Relaxed structures: ZnS

In ZnS, every Zn atom was replaced by Mg or Cd. Each began in the structure of ZnS, and the atoms and the lattice relaxed within its symmetry.

MgS (P63mc), relaxed in PBE:
{"group": "P6_3mc", "cell": {"a": 4.036, "c": 19.663}, "sites": [["Mg", "2a", 0, 0, 0.0001], ["Mg", "2b", "1/3", "2/3", 0.166], ["Mg", "2b", "1/3", "2/3", 0.8331], ["S", "2a", 0, 0, 0.1254], ["S", "2b", "1/3", "2/3", 0.2917], ["S", "2b", "1/3", "2/3", 0.9587]]}

MgS (P63mc), relaxed in r2SCAN+D3(BJ):
{"group": "P6_3mc", "cell": {"a": 3.991, "c": 19.441}, "sites": [["Mg", "2a", 0, 0, 0.0001], ["Mg", "2b", "1/3", "2/3", 0.166], ["Mg", "2b", "1/3", "2/3", 0.833], ["S", "2a", 0, 0, 0.1254], ["S", "2b", "1/3", "2/3", 0.2917], ["S", "2b", "1/3", "2/3", 0.9587]]}
